Relaxed structures: Cs2AgInCl6

In Cs2AgInCl6, every Cs atom was replaced by K or Rb. Each began in the structure of Cs2AgInCl6, and the atoms and the lattice relaxed within its symmetry.

K2AgInCl6 (Fm-3m), unstable to distortion according to a learned potential, relaxed in PBEsol (GPAW):
{"group": "Fm-3m", "cell": {"a": 10.254}, "sites": [["Ag", "4b", 0, 0, 0.5], ["Cl", "24e", 0, 0, 0.2449], ["In", "4a", 0, 0, 0], ["K", "8c", 0.25, 0.25, 0.25]]}

Rb2AgInCl6 (Fm-3m), unstable to distortion according to a learned potential, relaxed in PBEsol (GPAW):
{"group": "Fm-3m", "cell": {"a": 10.297}, "sites": [["Ag", "4b", 0, 0, 0.5], ["Cl", "24e", 0, 0, 0.2445], ["In", "4a", 0, 0, 0], ["Rb", "8c", 0.25, 0.25, 0.25]]}

Rb2AgInCl6 (Fm-3m), held on the lattice of Cs2AgInCl6, relaxed in PBEsol (GPAW):
{"group": "Fm-3m", "cell": {"a": 10.374}, "sites": [["Ag", "4b", 0, 0, 0.5], ["Cl", "24e", 0, 0, 0.2438], ["In", "4a", 0, 0, 0], ["Rb", "8c", 0.25, 0.25, 0.25]]}
